Relaxed structures: Hf5Ru4Co

In Hf5Ru4Co, every Ru atom was replaced by Mn, Os or Ir. Each began in the structure of Hf5Ru4Co, and the atoms and the lattice relaxed within its symmetry.

Hf5Ru4Co (P4/mmm), relaxed in PBEsol (our DFT code):
{"group": "P4/mmm", "cell": {"a": 3.2, "c": 15.852}, "sites": [["Co", "1d", 0.5, 0.5, 0.5], ["Hf", "1a", 0, 0, 0], ["Hf", "2g", 0, 0, 0.2025], ["Hf", "2g", 0, 0, 0.4046], ["Ru", "2h", 0.5, 0.5, 0.1015], ["Ru", "2h", 0.5, 0.5, 0.3042]]}

Hf5Ru4Co (P4/mmm), relaxed in HSE06 (our DFT code):
{"group": "P4/mmm", "cell": {"a": 3.225, "c": 15.932}, "sites": [["Co", "1d", 0.5, 0.5, 0.5], ["Hf", "1a", 0, 0, 0], ["Hf", "2g", 0, 0, 0.2023], ["Hf", "2g", 0, 0, 0.4044], ["Ru", "2h", 0.5, 0.5, 0.1016], ["Ru", "2h", 0.5, 0.5, 0.3046]]}

Hf5Ru4Co (P4/mmm), relaxed in HSE12s (our DFT code):
{"group": "P4/mmm", "cell": {"a": 3.225, "c": 15.943}, "sites": [["Co", "1d", 0.5, 0.5, 0.5], ["Hf", "1a", 0, 0, 0], ["Hf", "2g", 0, 0, 0.202], ["Hf", "2g", 0, 0, 0.4038], ["Ru", "2h", 0.5, 0.5, 0.1015], ["Ru", "2h", 0.5, 0.5, 0.3045]]}

Hf5Mn4Co (P4/mmm), spin-polarized, relaxed in HSE06 (our DFT code) (doubtful):
{"group": "P4/mmm", "cell": {"a": 3.191, "c": 17.242}, "sites": [["Co", "1d", 0.5, 0.5, 0.5], ["Hf", "1a", 0, 0, 0], ["Hf", "2g", 0, 0, 0.2299], ["Hf", "2g", 0, 0, 0.4058], ["Mn", "2h", 0.5, 0.5, 0.1105], ["Mn", "2h", 0.5, 0.5, 0.3141]]}

Hf5Mn4Co (P4/mmm), spin-polarized, relaxed in HSE12s (our DFT code) (doubtful):
{"group": "P4/mmm", "cell": {"a": 3.208, "c": 17.626}, "sites": [["Co", "1d", 0.5, 0.5, 0.5], ["Hf", "1a", 0, 0, 0], ["Hf", "2g", 0, 0, 0.2339], ["Hf", "2g", 0, 0, 0.4064], ["Mn", "2h", 0.5, 0.5, 0.112], ["Mn", "2h", 0.5, 0.5, 0.3155]]}

Hf5Os4Co (P4/mmm), relaxed in r2SCAN (VASP):
{"group": "P4/mmm", "cell": {"a": 3.233, "c": 15.958}, "sites": [["Co", "1d", 0.5, 0.5, 0.5], ["Hf", "1a", 0, 0, 0], ["Hf", "2g", 0, 0, 0.2027], ["Hf", "2g", 0, 0, 0.405], ["Os", "2h", 0.5, 0.5, 0.1017], ["Os", "2h", 0.5, 0.5, 0.3052]]}

Hf5Os4Co (P4/mmm), relaxed in HSE06 (our DFT code):
{"group": "P4/mmm", "cell": {"a": 3.238, "c": 16.006}, "sites": [["Co", "1d", 0.5, 0.5, 0.5], ["Hf", "1a", 0, 0, 0], ["Hf", "2g", 0, 0, 0.2024], ["Hf", "2g", 0, 0, 0.4047], ["Os", "2h", 0.5, 0.5, 0.1017], ["Os", "2h", 0.5, 0.5, 0.3053]]}

Hf5Os4Co (P4/mmm), relaxed in HSE12s (our DFT code):
{"group": "P4/mmm", "cell": {"a": 3.238, "c": 16.025}, "sites": [["Co", "1d", 0.5, 0.5, 0.5], ["Hf", "1a", 0, 0, 0], ["Hf", "2g", 0, 0, 0.2019], ["Hf", "2g", 0, 0, 0.404], ["Os", "2h", 0.5, 0.5, 0.1016], ["Os", "2h", 0.5, 0.5, 0.305]]}

Hf5Ir4Co (P4/mmm), spin-polarized, not the ground state, unstable to distortion according to a learned potential, relaxed in r2SCAN (VASP):
{"group": "P4/mmm", "cell": {"a": 3.309, "c": 15.625}, "sites": [["Co", "1d", 0.5, 0.5, 0.5], ["Hf", "1a", 0, 0, 0], ["Hf", "2g", 0, 0, 0.2006], ["Hf", "2g", 0, 0, 0.4018], ["Ir", "2h", 0.5, 0.5, 0.0997], ["Ir", "2h", 0.5, 0.5, 0.2995]]}

Hf5Ir4Co (P4/mmm), spin-polarized, not the ground state, unstable to distortion according to a learned potential, relaxed in HSE06 (our DFT code):
{"group": "P4/mmm", "cell": {"a": 3.32, "c": 15.695}, "sites": [["Co", "1d", 0.5, 0.5, 0.5], ["Hf", "1a", 0, 0, 0], ["Hf", "2g", 0, 0, 0.1997], ["Hf", "2g", 0, 0, 0.4008], ["Ir", "2h", 0.5, 0.5, 0.0989], ["Ir", "2h", 0.5, 0.5, 0.2972]]}

Hf5Ir4Co (P4/mmm), spin-polarized, not the ground state, unstable to distortion according to a learned potential, relaxed in HSE12s (our DFT code):
{"group": "P4/mmm", "cell": {"a": 3.318, "c": 15.719}, "sites": [["Co", "1d", 0.5, 0.5, 0.5], ["Hf", "1a", 0, 0, 0], ["Hf", "2g", 0, 0, 0.1993], ["Hf", "2g", 0, 0, 0.4001], ["Ir", "2h", 0.5, 0.5, 0.0986], ["Ir", "2h", 0.5, 0.5, 0.2964]]}

Hf5Mn4Co (P4/mmm), held on the lattice of Hf5Ru4Co, spin-polarized, relaxed in PBEsol (our DFT code):
{"group": "P4/mmm", "cell": {"a": 3.2, "c": 15.852}, "sites": [["Co", "1d", 0.5, 0.5, 0.5], ["Hf", "1a", 0, 0, 0], ["Hf", "2g", 0, 0, 0.2018], ["Hf", "2g", 0, 0, 0.3994], ["Mn", "2h", 0.5, 0.5, 0.0994], ["Mn", "2h", 0.5, 0.5, 0.3024]]}

Hf5Mn4Co (P4/mmm), held on the lattice of Hf5Ru4Co, spin-polarized, relaxed in r2SCAN (VASP) (doubtful):
{"group": "P4/mmm", "cell": {"a": 3.218, "c": 15.916}, "sites": [["Co", "1d", 0.5, 0.5, 0.5], ["Hf", "1a", 0, 0, 0], ["Hf", "2g", 0, 0, 0.1991], ["Hf", "2g", 0, 0, 0.4036], ["Mn", "2h", 0.5, 0.5, 0.1002], ["Mn", "2h", 0.5, 0.5, 0.2981]]}

Hf5Mn4Co (P4/mmm), held on the lattice of Hf5Ru4Co, spin-polarized, relaxed in HSE06 (our DFT code) (doubtful):
{"group": "P4/mmm", "cell": {"a": 3.226, "c": 15.93}, "sites": [["Co", "1d", 0.5, 0.5, 0.5], ["Hf", "1a", 0, 0, 0], ["Hf", "2g", 0, 0, 0.2185], ["Hf", "2g", 0, 0, 0.4028], ["Mn", "2h", 0.5, 0.5, 0.1068], ["Mn", "2h", 0.5, 0.5, 0.3073]]}

Hf5Mn4Co (P4/mmm), held on the lattice of Hf5Ru4Co, spin-polarized, relaxed in HSE12s (our DFT code) (doubtful):
{"group": "P4/mmm", "cell": {"a": 3.225, "c": 15.941}, "sites": [["Co", "1d", 0.5, 0.5, 0.5], ["Hf", "1a", 0, 0, 0], ["Hf", "2g", 0, 0, 0.2197], ["Hf", "2g", 0, 0, 0.4029], ["Mn", "2h", 0.5, 0.5, 0.1076], ["Mn", "2h", 0.5, 0.5, 0.3078]]}
